Relaxed structures: MnFeCoPt

The amount of Ni in MnFeCoPt was varied, by putting it in place of one Mn atom (next to 1 Co, 8 Fe and 5 Mn) in cells of 48 and 24 atoms. In each cell the atoms and the lattice relaxed.

MnFeCoPt (P4mm), spin-polarized, relaxed in PBEsol:
{"group": "P4mm", "cell": {"a": 2.727, "c": 19.546}, "sites": [["Co", "1b", 0.5, 0.5, 0.0945], ["Co", "1b", 0.5, 0.5, 0.7292], ["Co", "1b", 0.5, 0.5, 0.912], ["Fe", "1a", 0, 0, 0.1647], ["Fe", "1a", 0, 0, 0.5128], ["Fe", "1a", 0, 0, 0.6589], ["Mn", "1b", 0.5, 0.5, 0.2469], ["Mn", "1b", 0.5, 0.5, 0.4338], ["Mn", "1b", 0.5, 0.5, 0.5828], ["Pt", "1a", 0, 0, 0.0025], ["Pt", "1a", 0, 0, 0.3403], ["Pt", "1a", 0, 0, 0.8217]]}

Ni substituting for Mn (next to 1 Co, 8 Fe and 5 Mn) in MnFeCoPt (P4mm), 8.33% Ni, spin-polarized, relaxed in PBEsol:
{"group": "I4mm", "cell": {"a": 5.463, "c": 39.029}, "sites": [["Co", "2a", 0, 0, 0.115], ["Co", "2a", 0, 0, 0.2061], ["Co", "2a", 0, 0, 0.2973], ["Co", "2a", 0, 0, 0.615], ["Co", "2a", 0, 0, 0.7061], ["Co", "2a", 0, 0, 0.7972], ["Co", "4b", 0, 0.5, 0.1146], ["Co", "4b", 0, 0.5, 0.2061], ["Co", "4b", 0, 0.5, 0.2972], ["Fe", "8c", 0.2479, 0.2479, 0.006], ["Fe", "8c", 0.2495, 0.2495, 0.0798], ["Fe", "8c", 0.2499, 0.2499, 0.8324], ["Mn", "2a", 0, 0, 0.0414], ["Mn", "2a", 0, 0, 0.3734], ["Mn", "2a", 0, 0, 0.4667], ["Mn", "2a", 0, 0, 0.8733], ["Mn", "2a", 0, 0, 0.9662], ["Mn", "4b", 0, 0.5, 0.0411], ["Mn", "4b", 0, 0.5, 0.3734], ["Mn", "4b", 0, 0.5, 0.4667], ["Ni", "2a", 0, 0, 0.5417], ["Pt", "8c", 0.2499, 0.2499, 0.661], ["Pt", "8c", 0.2499, 0.2499, 0.92], ["Pt", "8c", 0.25, 0.25, 0.2513]]}

Ni substituting for Mn (next to 1 Co, 8 Fe and 5 Mn) in MnFeCoPt (P4mm), 16.7% Ni, spin-polarized, relaxed in PBEsol:
24
Lattice="-2.7304 2.7304 0 -2.7304 -2.7304 0 2.7304 0 19.6097" pbc="T T T"
Pt -2.73 0 0.053
Pt 0 0 0.053
Co -1.365 -1.365 1.848
Co -1.365 1.365 1.851
Fe -2.73 0 3.222
Fe 0 0 3.222
Mn -1.365 -1.365 4.821
Mn -1.365 1.365 4.819
Pt -2.73 0 6.638
Pt 0 0 6.638
Mn -1.365 -1.365 8.448
Mn -1.365 1.365 8.478
Fe -2.73 0 10.044
Fe 0 0 10.044
Mn -1.365 1.365 11.438
Ni -1.365 -1.365 11.471
Fe -2.73 0 12.957
Fe 0 0 12.957
Co -1.365 -1.365 14.335
Co -1.365 1.365 14.313
Pt -2.73 0 16.134
Pt 0 0 16.134
Co -1.365 -1.365 17.894
Co -1.365 1.365 17.894
